Crystal record: Y2CrB2 (P42/mnm)

The starting structure is that of Nd2WC2 (P42/mnm), with W replaced by Cr, C replaced by B, and Nd replaced by Y.

VASP relaxed the atoms and the lattice in PBE, with PBE PAW potentials (B, Cr_pv, Y_sv), a 520 eV cutoff, Gaussian smearing of 0.1 eV and 5×5×3 k-points along the computed cell's own vectors. The spins are collinear and spin–orbit coupling is left out, so no moment has an orbital part. An atom's moment is the part within a sphere round it, so the atoms' moments needn't add up to the cell's. In a test, a search of spin orders like the one below ended with antiparallel spins for three in four known antiferromagnets, and with parallel ones for seven in eight ferromagnets.

Computing times, on virtual CPUs of a shared server
Method | k-points | Work | Runs | Total CPU time
PBE (VASP) | 5×5×3 | 1 cell of 20 atoms, relaxed | 5 | 2.6 h
A total includes any relaxation, mostly from another method's geometry, and further runs for band edges, spin states, other properties or references, whose cells and meshes can differ.

The PBE formation energy is against the pure elements, each relaxed by the same method, and has no fitted corrections. In a test on known compounds, such values lay typically 0.05 eV per atom from measured enthalpies, and over 0.18 in one case of ten. It doesn't show whether the crystal is stable against other compounds.

The crystal is tetragonal, P42/mnm (No. 136), with a = 5.832 Å, c = 9.988 Å. These and the sites are of the conventional cell, and the computed one has 20 atoms.

Element | Site | Position | Spin moment in PBE (μB)
B | 4e | 0, 0, 0.1400 | −0.01
B | 4c | 0, 1/2, 0 | −0.01
Cr | 4f | 0.1735, 0.1735, 0 | 0.15
Y | 8j | 0.1973, 0.1973, 0.3431 | 0.02

Property | Method and value
Net spin moment of the 20-atom cell | PBE gives 0.89 μB
Formation energy | PBE gives −0.039 eV/atom
Volume | PBE gives 16.99 Å³ per atom

In PBE the state given has parallel spins, and no gap or one of under 0.1 eV. Its spins started with sizes of 3 μB on Cr. The crystal was first relaxed from a start with parallel spins, and two other patterns of signs were then tried at that geometry. The first state is the one given. The nearest other had no atom with a moment of 0.1 μB or more, with a net moment of 0.00 μB for this cell, and lay within 1 meV per atom of Cr of it, above or below. So small a difference leaves the true order open. The relaxation kept the symmetry of the atoms and their starting spins. Any distortions of under 0.02 Å were then averaged out.